Relaxed structures: Si7C

Hydrostatic pressure was applied to Si7C. The atoms and the lattice relaxed at each pressure.

Si7C (I-42m), relaxed in vdW-DF2 (VASP):
{"group": "I-42m", "cell": {"a": 5.274, "c": 10.439}, "sites": [["C", "2b", 0, 0, 0.5], ["Si", "2a", 0, 0, 0], ["Si", "4d", 0, 0.5, 0.25], ["Si", "8i", 0.2151, 0.2151, 0.3858]]}

Si7C (I-42m), at 2.5 GPa, relaxed in r2SCAN (VASP):
{"group": "I-42m", "cell": {"a": 5.138, "c": 10.173}, "sites": [["C", "2b", 0, 0, 0.5], ["Si", "2a", 0, 0, 0], ["Si", "4d", 0, 0.5, 0.25], ["Si", "8i", 0.2135, 0.2135, 0.3866]]}

Si7C (I-42m), at 2.5 GPa, relaxed in PBEsol (Quantum ESPRESSO):
{"group": "I-42m", "cell": {"a": 5.13, "c": 10.144}, "sites": [["C", "2b", 0, 0, 0.5], ["Si", "2a", 0, 0, 0], ["Si", "4d", 0, 0.5, 0.25], ["Si", "8i", 0.2125, 0.2125, 0.3869]]}

Si7C (I-42m), at 2.5 GPa, relaxed in vdW-DF2 (VASP):
{"group": "I-42m", "cell": {"a": 5.229, "c": 10.353}, "sites": [["C", "2b", 0, 0, 0.5], ["Si", "2a", 0, 0, 0], ["Si", "4d", 0, 0.5, 0.25], ["Si", "8i", 0.2151, 0.2151, 0.3859]]}

Si7C (I-42m), at 5 GPa, relaxed in r2SCAN (VASP):
{"group": "I-42m", "cell": {"a": 5.106, "c": 10.11}, "sites": [["C", "2b", 0, 0, 0.5], ["Si", "2a", 0, 0, 0], ["Si", "4d", 0, 0.5, 0.25], ["Si", "8i", 0.2134, 0.2134, 0.3867]]}

Si7C (I-42m), at 5 GPa, relaxed in PBEsol (Quantum ESPRESSO):
{"group": "I-42m", "cell": {"a": 5.097, "c": 10.079}, "sites": [["C", "2b", 0, 0, 0.5], ["Si", "2a", 0, 0, 0], ["Si", "4d", 0, 0.5, 0.25], ["Si", "8i", 0.2125, 0.2125, 0.3869]]}

Si7C (I-42m), at 5 GPa, relaxed in vdW-DF2 (VASP):
{"group": "I-42m", "cell": {"a": 5.19, "c": 10.275}, "sites": [["C", "2b", 0, 0, 0.5], ["Si", "2a", 0, 0, 0], ["Si", "4d", 0, 0.5, 0.25], ["Si", "8i", 0.215, 0.215, 0.386]]}

Si7C (I-42m), at 7.5 GPa, relaxed in r2SCAN (VASP):
{"group": "I-42m", "cell": {"a": 5.076, "c": 10.051}, "sites": [["C", "2b", 0, 0, 0.5], ["Si", "2a", 0, 0, 0], ["Si", "4d", 0, 0.5, 0.25], ["Si", "8i", 0.2134, 0.2134, 0.3868]]}

Si7C (I-42m), at 7.5 GPa, relaxed in PBEsol (Quantum ESPRESSO):
{"group": "I-42m", "cell": {"a": 5.066, "c": 10.019}, "sites": [["C", "2b", 0, 0, 0.5], ["Si", "2a", 0, 0, 0], ["Si", "4d", 0, 0.5, 0.25], ["Si", "8i", 0.2125, 0.2125, 0.387]]}

Si7C (I-42m), at 7.5 GPa, relaxed in vdW-DF2 (VASP):
{"group": "I-42m", "cell": {"a": 5.154, "c": 10.205}, "sites": [["C", "2b", 0, 0, 0.5], ["Si", "2a", 0, 0, 0], ["Si", "4d", 0, 0.5, 0.25], ["Si", "8i", 0.2149, 0.2149, 0.3861]]}

Si7C (I-42m), at 10 GPa, relaxed in r2SCAN (VASP):
{"group": "I-42m", "cell": {"a": 5.048, "c": 9.995}, "sites": [["C", "2b", 0, 0, 0.5], ["Si", "2a", 0, 0, 0], ["Si", "4d", 0, 0.5, 0.25], ["Si", "8i", 0.2133, 0.2133, 0.3869]]}

Si7C (I-42m), at 10 GPa, relaxed in PBEsol (Quantum ESPRESSO):
{"group": "I-42m", "cell": {"a": 5.038, "c": 9.962}, "sites": [["C", "2b", 0, 0, 0.5], ["Si", "2a", 0, 0, 0], ["Si", "4d", 0, 0.5, 0.25], ["Si", "8i", 0.2125, 0.2125, 0.3871]]}

Si7C (I-42m), at 10 GPa, relaxed in vdW-DF2 (VASP):
{"group": "I-42m", "cell": {"a": 5.121, "c": 10.14}, "sites": [["C", "2b", 0, 0, 0.5], ["Si", "2a", 0, 0, 0], ["Si", "4d", 0, 0.5, 0.25], ["Si", "8i", 0.2149, 0.2149, 0.3862]]}
